CrWMo4N6 (P3m1)

CrWMo4N6 was modelled from VWMo4N6 (P3m1; itself made from MoN by substitution) by replacing V by Cr.

The geometry is from PBEsol (VASP, 520 eV cutoff) under symmetry constraints. Values from the machine-learned potential SevenNet-l3i5 follow a separate relaxation.

Computing times, on virtual CPUs of a shared server
Method | k-points | One run
PBEsol (VASP) | 12×12×2 | 3.5 min on 2 CPUs
SevenNet-l3i5 | n/a | 1.3 s on 1 CPU
One run is the wall time to compute the 12-atom cell from scratch, at fixed geometry with those k-points, plus any analysis of its bands, orbitals and charges, which differs between methods.

A machine-learned potential finds that this structure, once disturbed, distorts and gains at least 8 meV per atom. The density of states is a broadened average over interpolated bands, and can be 20% or more from the value at the Fermi level itself. The properties listed below are for a state with no moment on Cr.

data_CrWMo4N6
_symmetry_space_group_name_H-M 'P3m1'
_symmetry_Int_Tables_number 156
_cell_length_a 2.813
_cell_length_b 2.813
_cell_length_c 16.682
_cell_angle_alpha 90
_cell_angle_beta 90
_cell_angle_gamma 120
loop_
_atom_site_label
_atom_site_fract_x
_atom_site_fract_y
_atom_site_fract_z
N1 0.6667 0.3333 0.0935
N2 0.3333 0.6667 0.2405
N3 0.6667 0.3333 0.4108
N4 0.3333 0.6667 0.581
N5 0.6667 0.3333 0.7518
N6 0.3333 0.6667 0.9223
Cr1 0 0 0.1674
Mo1 0 0 0.0091
Mo2 0 0 0.3257
Mo3 0 0 0.4957
Mo4 0 0 0.6652
W1 0 0 0.837

Property | Method and value
Formation energy (eV/atom) | PBEsol gives −0.600, SevenNet-l3i5 gives −0.402
Volume per atom (Å³) | PBEsol gives 9.53, SevenNet-l3i5 gives 10.03
Bulk modulus (GPa) | SevenNet-l3i5 gives 325
Density of states within 0.4 eV of E_F (states/eV per atom) | PBEsol gives 0.54

It has no band gap in PBEsol, and the states at the Fermi level are mainly Mo d and Cr d.

At 0 K, SevenNet-l3i5 finds it unstable, with imaginary vibration in a supercell of 48 atoms (down to 123i cm⁻¹).